Relaxed structures: LuFe4B

One point defect at a time was put into LuFe4B: Lu-on-Fe antisite (12-fold site); Lu vacancy (20-fold site). The perfect cell has 36 atoms. Its lattice was held, and the atoms relaxed.

LuFe4B (P6/mmm), spin-polarized, relaxed in r2SCAN:
{"group": "P6/mmm", "cell": {"a": 5.016, "c": 7.004}, "sites": [["B", "2d", "1/3", "2/3", 0.5], ["Fe", "2c", "1/3", "2/3", 0], ["Fe", "6i", 0, 0.5, 0.285], ["Lu", "1a", 0, 0, 0], ["Lu", "1b", 0, 0, 0.5]]}

A neutral Lu-on-Fe antisite (12-fold site) in LuFe4B (P6/mmm), 36-atom cell, spin-polarized, relaxed in r2SCAN:
36
Lattice="2.5081 -4.3441 -7.0037 -5.0162 0 -7.0037 2.5081 4.3441 -7.0037" pbc="T T T"
Lu -0.068 0 -17.481
Fe -1.267 -2.162 -15.996
Fe 2.519 0 -16.038
Fe -1.267 2.162 -15.996
Fe -0.006 -2.657 -14.079
Fe -0.006 2.657 -14.079
Fe -2.497 -1.442 -13.998
Fe 2.501 -1.442 -14.017
Lu 0.004 0 -14.003
Fe -2.497 1.442 -13.998
Fe 2.501 1.442 -14.017
Fe -1.278 -2.067 -11.961
Fe 1.275 -2.068 -11.974
Fe -2.543 0 -12.017
Fe 2.543 0 -12.032
Fe -1.278 2.067 -11.961
Fe 1.275 2.068 -11.974
B 0.012 -2.781 -10.453
B -2.54 -1.417 -10.468
B 2.535 -1.426 -10.492
Lu -0.01 0 -10.474
B -2.54 1.417 -10.468
B 2.535 1.426 -10.492
B 0.012 2.781 -10.453
Fe -1.256 -2.169 -9.004
Fe 1.269 -2.158 -8.987
Fe 2.499 0 -8.969
Fe -1.256 2.169 -9.004
Fe 1.269 2.158 -8.987
Fe -2.51 0 -8.863
Lu 0.071 0 -7.111
Lu -2.509 0 -5.261
Fe 1.256 -2.171 -5.008
Fe 1.256 2.171 -5.008
Lu 0.072 0 -3.477
Lu -0.075 0 -0.106

A neutral Lu-on-Fe antisite (12-fold site) in LuFe4B (P6/mmm), 36-atom cell, spin-polarized, relaxed in PBEsol:
36
Lattice="2.4556 -4.2532 -6.9268 -4.9112 0 -6.9268 2.4556 4.2532 -6.9268" pbc="T T T"
Lu -0.078 0 -17.288
Fe 2.462 0 -15.868
Fe -1.239 -2.12 -15.825
Fe -1.239 2.12 -15.825
Fe 0.003 -2.548 -13.922
Lu 0.003 0 -13.854
Fe 0.003 2.548 -13.922
Fe -2.45 -1.424 -13.831
Fe -2.45 1.424 -13.831
Fe 1.246 -2.024 -11.863
Fe -2.492 0 -11.909
Fe 2.487 0 -11.912
Fe 1.246 2.024 -11.863
Fe -1.239 -2.016 -11.805
Fe -1.239 2.016 -11.805
B -2.5 -1.352 -10.35
B 2.47 -1.384 -10.372
B -2.5 1.352 -10.35
B 2.47 1.384 -10.372
B 0.043 -2.707 -10.341
Lu 0.006 0 -10.345
B 0.043 2.707 -10.341
Fe -1.239 -2.131 -8.927
Fe 1.252 -2.119 -8.864
Fe -1.239 2.131 -8.927
Fe 1.252 2.119 -8.864
Fe -2.457 0 -8.755
Fe 2.452 0 -8.847
Lu 0.056 0 -7.027
Fe 0.003 -2.839 -6.943
Fe 0.003 2.839 -6.943
Lu -2.487 0 -5.226
Fe 1.226 -2.126 -4.952
Fe 1.226 2.126 -4.952
Lu 0.054 0 -3.443
Lu -0.067 0 -0.12

A neutral Lu vacancy (20-fold site) in LuFe4B (P6/mmm), 36-atom cell, spin-polarized, relaxed in r2SCAN:
{"group": "R-3m", "cell": {"a": 8.688, "c": 21.011}, "sites": [["B", "18g", 0, 0.3313, 0.5], ["Fe", "18f", 0, 0.3204, 0], ["Fe", "18h", 0.0002, 0.5001, 0.9063], ["Fe", "18h", 0.003, 0.5015, 0.2376], ["Fe", "18h", 0.0036, 0.5018, 0.4301], ["Lu", "3b", 0, 0, 0.5], ["Lu", "6c", 0, 0, 0.1622], ["Lu", "6c", 0, 0, 0.3323]]}

A neutral Lu vacancy (20-fold site) in LuFe4B (P6/mmm), 36-atom cell, spin-polarized, relaxed in PBEsol:
{"group": "R-3m", "cell": {"a": 8.506, "c": 20.78}, "sites": [["B", "18g", 0, 0.3311, 0.5], ["Fe", "18f", 0, 0.317, 0], ["Fe", "18h", 0.0005, 0.5003, 0.9068], ["Fe", "18h", 0.0032, 0.5016, 0.2385], ["Fe", "18h", 0.0041, 0.5021, 0.4291], ["Lu", "3b", 0, 0, 0.5], ["Lu", "6c", 0, 0, 0.1627], ["Lu", "6c", 0, 0, 0.3325]]}
